Computed properties of NiPtSe2 (P-3m1)

NiPtSe2 was built from MnPtTe2 (P-3m1; itself made from MnTe by substitution) by replacing Te by Se, then replacing Mn by Zn, then replacing Zn by Ni.

VASP relaxed the cell in PBE, with PBE PAW potentials (Ni, Se, Pt), a 500 eV cutoff, Gaussian smearing of 0.1 eV. A copy was also relaxed with the machine-learned potential MACE-MPA-0.

Computing times, on virtual CPUs of a shared server
Method | k-points | One run
PBE (VASP) | 11×11×7 | 65 s on 1 CPU
TPSS (VASP) | 11×11×7 | 4.8 min on 2 CPUs
MACE-MPA-0 | n/a | under 1 s on 1 CPU
One run is the wall time to compute the 4-atom cell from scratch, at fixed geometry with those k-points, plus any analysis of its bands, orbitals and charges, which differs between methods.

The density of states is a broadened average over interpolated bands, and can be 20% or more from the value at the Fermi level itself. The properties listed below are for a state with no moment on Ni. The Fermi velocity is from interpolated bands, which at times puts it 10 to 20% too low.

The crystal is trigonal (P-3m1). Its primitive cell in fractional coordinates:
a, b, c = 3.859, 3.859, 5.368 Å; α, β, γ = 90°, 90°, 120°
Ni 0 0 0
Se 0.3333 0.6667 0.2328
Se 0.6667 0.3333 0.7672
Pt 0 0 0.5

At 0 K, MACE-MPA-0 finds almost no stiffness against one strain.

Formation energy (eV/atom): PBE gives −0.144, MACE-MPA-0 gives −0.156
Volume per atom (Å³): PBE gives 17.30, MACE-MPA-0 gives 17.61
Density of states at E_F (states/eV per atom): PBE gives 0.67
Mean Fermi velocity (10⁵ m/s): PBE gives 4.1

It has no band gap in PBE, and the states at the Fermi level are mainly Ni d and Se p.